Relaxed structures: HfO2

In HfO2, every Hf atom was replaced by Ti, Zr or Sn. Each began in the structure of HfO2, and the atoms and the lattice relaxed within its symmetry.

HfO2 (P42/nmc), relaxed in r2SCAN+SOC (our DFT code):
{"group": "P4_2/nmc", "origin": 2, "cell": {"a": 3.575, "c": 5.203}, "sites": [["Hf", "2b", 0.25, 0.75, 0.75], ["O", "4d", 0.25, 0.25, 0.4457]]}

HfO2 (P42/nmc), relaxed in optB88-vdW (CP2K):
{"group": "P4_2/nmc", "origin": 2, "cell": {"a": 3.572, "c": 5.2}, "sites": [["Hf", "2b", 0.25, 0.75, 0.75], ["O", "4d", 0.25, 0.25, 0.4451]]}

TiO2 (P42/nmc), unstable to distortion according to a learned potential, relaxed in r2SCAN+SOC (our DFT code):
{"group": "P4_2/nmc", "origin": 2, "cell": {"a": 3.367, "c": 5.206}, "sites": [["O", "4d", 0.25, 0.25, 0.4126], ["Ti", "2b", 0.25, 0.75, 0.75]]}

TiO2 (P42/nmc), unstable to distortion according to a learned potential, relaxed in optB88-vdW (CP2K):
{"group": "P4_2/nmc", "origin": 2, "cell": {"a": 3.389, "c": 5.239}, "sites": [["O", "4d", 0.25, 0.25, 0.4133], ["Ti", "2b", 0.25, 0.75, 0.75]]}

ZrO2 (P42/nmc), relaxed in r2SCAN+SOC (our DFT code):
{"group": "P4_2/nmc", "origin": 2, "cell": {"a": 3.601, "c": 5.228}, "sites": [["O", "4d", 0.25, 0.25, 0.4467], ["Zr", "2b", 0.25, 0.75, 0.75]]}

ZrO2 (P42/nmc), relaxed in optB88-vdW (CP2K):
{"group": "P4_2/nmc", "origin": 2, "cell": {"a": 3.627, "c": 5.265}, "sites": [["O", "4d", 0.25, 0.25, 0.4465], ["Zr", "2b", 0.25, 0.75, 0.75]]}

SnO2 (P42/nmc), unstable to distortion according to a learned potential, relaxed in r2SCAN+SOC (our DFT code):
{"group": "P4_2/nmc", "origin": 2, "cell": {"a": 3.549, "c": 5.43}, "sites": [["O", "4d", 0.25, 0.25, 0.427], ["Sn", "2b", 0.25, 0.75, 0.75]]}

SnO2 (P42/nmc), unstable to distortion according to a learned potential, relaxed in optB88-vdW (CP2K):
{"group": "P4_2/nmc", "origin": 2, "cell": {"a": 3.603, "c": 5.627}, "sites": [["O", "4d", 0.25, 0.25, 0.4244], ["Sn", "2b", 0.25, 0.75, 0.75]]}

TiO2 (P42/nmc), held on the lattice of HfO2, relaxed in r2SCAN+SOC (our DFT code):
{"group": "P4_2/nmc", "origin": 2, "cell": {"a": 3.575, "c": 5.203}, "sites": [["O", "4d", 0.25, 0.25, 0.3979], ["Ti", "2b", 0.25, 0.75, 0.75]]}

TiO2 (P42/nmc), held on the lattice of HfO2, relaxed in optB88-vdW (CP2K):
{"group": "P4_2/nmc", "origin": 2, "cell": {"a": 3.572, "c": 5.2}, "sites": [["O", "4d", 0.25, 0.25, 0.403], ["Ti", "2b", 0.25, 0.75, 0.75]]}
